Trigonal Co3NiAl4 from first principles

Co3NiAl4 was modelled from Pt3NiAl4 (R3; itself made from PtAl by substitution) by replacing Pt by Co.

GPAW relaxed the cell in PBEsol, with GPAW's PBE PAW data sets, plane waves to 650 eV, Gaussian smearing of 0.1 eV. A copy was also relaxed with the machine-learned potential PET-OMat-S and PBE (VASP).

Computing times, on virtual CPUs of a shared server
Method | k-points | One run
PBEsol (GPAW) | 8×8×8 | 5.3 min on 2 CPUs
PBE (VASP) | 8×8×8 | not given
r2SCAN+rVV10 (VASP) | 8×8×8 | not given
PET-OMat-S | n/a | under 1 s on 1 CPU
One run is the wall time to compute the 8-atom cell from scratch, at fixed geometry with those k-points, plus any analysis of its bands, orbitals and charges, which differs between methods.

The density of states is a broadened average over interpolated bands, and can be 20% or more from the value at the Fermi level itself. The properties listed below are for a state with no moment on Co or Ni.

The crystal is trigonal (R3). Its primitive cell in POSCAR format:
Co3NiAl4
1.0
1.8653 3.2307 2.6293
-3.7305 0 2.6293
1.8653 -3.2307 2.6293
Al Ni Co
4 1 3
Direct
0.344 0.8422 0.1509
0.6597 0.6597 0.6597
0.1509 0.344 0.8422
0.8422 0.1509 0.344
0.3558 0.3558 0.3558
0.6399 0.1503 0.8572
0.8572 0.6399 0.1503
0.1503 0.8572 0.6399

At 0 K, PET-OMat-S finds no imaginary vibration in a supercell of 64 atoms.

Property | Method and value
Formation energy (eV/atom) | PBEsol gives −0.478, PET-OMat-S gives −0.467, PBE gives −0.480
Volume per atom (Å³) | PBEsol gives 11.88, PET-OMat-S gives 12.16, PBE gives 12.18
Bulk modulus (GPa) | PET-OMat-S gives 156
Density of states at E_F (states/eV per atom) | PBEsol gives 0.76, PBE gives 0.77

It has no band gap in PBEsol, and the states at the Fermi level are mainly Co d. The force field EAM disagrees on the volume per atom, giving 14.06 Å³.